Relaxed structures: ReRu9

Biaxial strain was applied to ReRu9 in the (0001) plane. Positive strain is tensile. The atoms and the rest of the lattice relaxed, so that the only stress is the imposed one.

ReRu9 (P-6m2), relaxed in LDA (GPAW):
{"group": "P-6m2", "cell": {"a": 2.679, "c": 21.125}, "sites": [["Re", "1b", 0, 0, 0.5], ["Ru", "1c", "1/3", "2/3", 0], ["Ru", "2g", 0, 0, 0.0997], ["Ru", "2g", 0, 0, 0.298], ["Ru", "2h", "1/3", "2/3", 0.1988], ["Ru", "2h", "1/3", "2/3", 0.3988]]}

ReRu9 (P-6m2), -1% biaxial strain in the (0001) plane, relaxed in LDA (GPAW):
{"group": "P-6m2", "cell": {"a": 2.652, "c": 21.236}, "sites": [["Re", "1b", 0, 0, 0.5], ["Ru", "1c", "1/3", "2/3", 0], ["Ru", "2g", 0, 0, 0.0996], ["Ru", "2g", 0, 0, 0.298], ["Ru", "2h", "1/3", "2/3", 0.1987], ["Ru", "2h", "1/3", "2/3", 0.3987]]}

ReRu9 (P-6m2), -0.5% biaxial strain in the (0001) plane, relaxed in LDA (GPAW):
{"group": "P-6m2", "cell": {"a": 2.666, "c": 21.18}, "sites": [["Re", "1b", 0, 0, 0.5], ["Ru", "1c", "1/3", "2/3", 0], ["Ru", "2g", 0, 0, 0.0997], ["Ru", "2g", 0, 0, 0.298], ["Ru", "2h", "1/3", "2/3", 0.1988], ["Ru", "2h", "1/3", "2/3", 0.3987]]}

ReRu9 (P-6m2), +0.5% biaxial strain in the (0001) plane, relaxed in LDA (GPAW):
{"group": "P-6m2", "cell": {"a": 2.693, "c": 21.069}, "sites": [["Re", "1b", 0, 0, 0.5], ["Ru", "1c", "1/3", "2/3", 0], ["Ru", "2g", 0, 0, 0.0997], ["Ru", "2g", 0, 0, 0.2979], ["Ru", "2h", "1/3", "2/3", 0.1988], ["Ru", "2h", "1/3", "2/3", 0.3988]]}

ReRu9 (P-6m2), +1% biaxial strain in the (0001) plane, relaxed in LDA (GPAW):
{"group": "P-6m2", "cell": {"a": 2.706, "c": 21.014}, "sites": [["Re", "1b", 0, 0, 0.5], ["Ru", "1c", "1/3", "2/3", 0], ["Ru", "2g", 0, 0, 0.0997], ["Ru", "2g", 0, 0, 0.2979], ["Ru", "2h", "1/3", "2/3", 0.1988], ["Ru", "2h", "1/3", "2/3", 0.3988]]}

ReRu9 (P-6m2), +1% biaxial strain in the (0001) plane, other dimensions held, relaxed in LDA (GPAW):
{"group": "P-6m2", "cell": {"a": 2.706, "c": 21.124}, "sites": [["Re", "1b", 0, 0, 0.5], ["Ru", "1c", "1/3", "2/3", 0], ["Ru", "2g", 0, 0, 0.0997], ["Ru", "2g", 0, 0, 0.2979], ["Ru", "2h", "1/3", "2/3", 0.1988], ["Ru", "2h", "1/3", "2/3", 0.3989]]}
